Relaxed structures: V

Films of V with (111) faces were cut to different thicknesses. Each has the bulk's composition, and bare surfaces. The in-plane lattice was held at the bulk's, and all atoms relaxed.

The (111) surface of V (Im-3m), 3.4 Å film, relaxed in r2SCAN:
4
Lattice="4.2191 0 0 -2.1095 3.6538 0 0 0 15.5633" pbc="T T F"
V 2.11 1.218 6.741
V 0 0 7.782
V 0 2.436 7.782
V 2.11 1.218 8.822

The (111) surface of V (Im-3m), 3.4 Å film, relaxed in PBEsol:
4
Lattice="4.1851 0 0 -2.0925 3.6244 0 0 0 15.5633" pbc="T T F"
V 2.093 1.208 6.742
V 0 0 7.783
V 0 2.416 7.781
V 2.093 1.208 8.822

The (111) surface of V (Im-3m), 3.4 Å film, relaxed in r2SCAN+D3(BJ):
4
Lattice="4.1906 0 0 -2.0953 3.6292 0 0 0 15.5633" pbc="T T F"
V 2.095 1.21 6.738
V 0 0 7.782
V 0 2.419 7.782
V 2.095 1.21 8.826

The (111) surface of V (Im-3m), 7.7 Å film, relaxed in r2SCAN:
9
Lattice="4.2191 0 0 -2.1095 3.6538 0 0 0 19.8354" pbc="T T F"
V 2.11 1.218 6.775
V 0 2.436 7.507
V 0 0 8.142
V 2.11 1.218 9.067
V 0 2.436 9.918
V 0 0 10.768
V 2.11 1.218 11.694
V 0 2.436 12.329
V 0 0 13.06

The (111) surface of V (Im-3m), 7.7 Å film, relaxed in PBEsol:
9
Lattice="4.1851 0 0 -2.0925 3.6244 0 0 0 19.8354" pbc="T T F"
V 2.093 1.208 6.797
V 0 2.416 7.511
V 0 0 8.164
V 2.093 1.208 9.085
V 0 2.416 9.918
V 0 0 10.751
V 2.093 1.208 11.671
V 0 2.416 12.325
V 0 0 13.039

The (111) surface of V (Im-3m), 7.7 Å film, relaxed in r2SCAN+D3(BJ):
9
Lattice="4.1906 0 0 -2.0953 3.6292 0 0 0 19.8354" pbc="T T F"
V 2.095 1.21 6.764
V 0 2.419 7.491
V 0 0 8.139
V 2.095 1.21 9.07
V 0 2.419 9.918
V 0 0 10.765
V 2.095 1.21 11.697
V 0 2.419 12.344
V 0 0 13.072

The (111) surface of V (Im-3m), 12.0 Å film, relaxed in r2SCAN:
14
Lattice="4.2191 0 0 -2.1095 3.6538 0 0 0 24.1075" pbc="T T F"
V 2.11 1.218 6.793
V 0 2.436 7.506
V 0 0 8.167
V 2.11 1.218 9.069
V 0 2.436 9.917
V 0 0 10.791
V 2.11 1.218 11.662
V 0 2.436 12.445
V 0 0 13.317
V 2.11 1.218 14.19
V 0 2.436 15.038
V 0 0 15.94
V 2.11 1.218 16.602
V 0 2.436 17.315

The (111) surface of V (Im-3m), 12.0 Å film, relaxed in PBEsol:
14
Lattice="4.1851 0 0 -2.0925 3.6244 0 0 0 24.1075" pbc="T T F"
V 2.093 1.208 6.813
V 0 2.416 7.52
V 0 0 8.196
V 2.093 1.208 9.09
V 0 2.416 9.927
V 0 0 10.79
V 2.093 1.208 11.661
V 0 2.416 12.447
V 0 0 13.317
V 2.093 1.208 14.181
V 0 2.416 15.017
V 0 0 15.911
V 2.093 1.208 16.588
V 0 2.416 17.294

The (111) surface of V (Im-3m), 12.0 Å film, relaxed in r2SCAN+D3(BJ):
14
Lattice="4.1906 0 0 -2.0953 3.6292 0 0 0 24.1075" pbc="T T F"
V 2.095 1.21 6.768
V 0 2.419 7.48
V 0 0 8.152
V 2.095 1.21 9.078
V 0 2.419 9.904
V 0 0 10.781
V 2.095 1.21 11.67
V 0 2.419 12.438
V 0 0 13.327
V 2.095 1.21 14.204
V 0 2.419 15.03
V 0 0 15.955
V 2.095 1.21 16.627
V 0 2.419 17.34

The (111) surface of V (Im-3m), 16.2 Å film, relaxed in r2SCAN:
19
Lattice="4.2191 0 0 -2.1095 3.6538 0 0 0 28.3797" pbc="T T F"
V 2.11 1.218 6.797
V 0 2.436 7.49
V 0 0 8.159
V 2.11 1.218 9.065
V 0 2.436 9.921
V 0 0 10.765
V 2.11 1.218 11.63
V 0 2.436 12.465
V 0 0 13.302
V 2.11 1.218 14.19
V 0 2.436 15.078
V 0 0 15.915
V 2.11 1.218 16.75
V 0 2.436 17.615
V 0 0 18.459
V 2.11 1.218 19.314
V 0 2.436 20.221
V 0 0 20.89
V 2.11 1.218 21.582

The (111) surface of V (Im-3m), 16.2 Å film, relaxed in PBEsol:
19
Lattice="4.1851 0 0 -2.0925 3.6244 0 0 0 28.3797" pbc="T T F"
V 2.093 1.208 6.841
V 0 2.416 7.532
V 0 0 8.213
V 2.093 1.208 9.108
V 0 2.416 9.957
V 0 0 10.792
V 2.093 1.208 11.653
V 0 2.416 12.483
V 0 0 13.311
V 2.093 1.208 14.19
V 0 2.416 15.068
V 0 0 15.897
V 2.093 1.208 16.726
V 0 2.416 17.588
V 0 0 18.423
V 2.093 1.208 19.272
V 0 2.416 20.166
V 0 0 20.848
V 2.093 1.208 21.538

The (111) surface of V (Im-3m), 16.2 Å film, relaxed in r2SCAN+D3(BJ):
19
Lattice="4.1906 0 0 -2.0953 3.6292 0 0 0 28.3797" pbc="T T F"
V 2.095 1.21 6.793
V 0 2.419 7.485
V 0 0 8.164
V 2.095 1.21 9.087
V 0 2.419 9.928
V 0 0 10.774
V 2.095 1.21 11.646
V 0 2.419 12.472
V 0 0 13.313
V 2.095 1.21 14.19
V 0 2.419 15.066
V 0 0 15.908
V 2.095 1.21 16.734
V 0 2.419 17.606
V 0 0 18.451
V 2.095 1.21 19.293
V 0 2.419 20.216
V 0 0 20.894
V 2.095 1.21 21.586
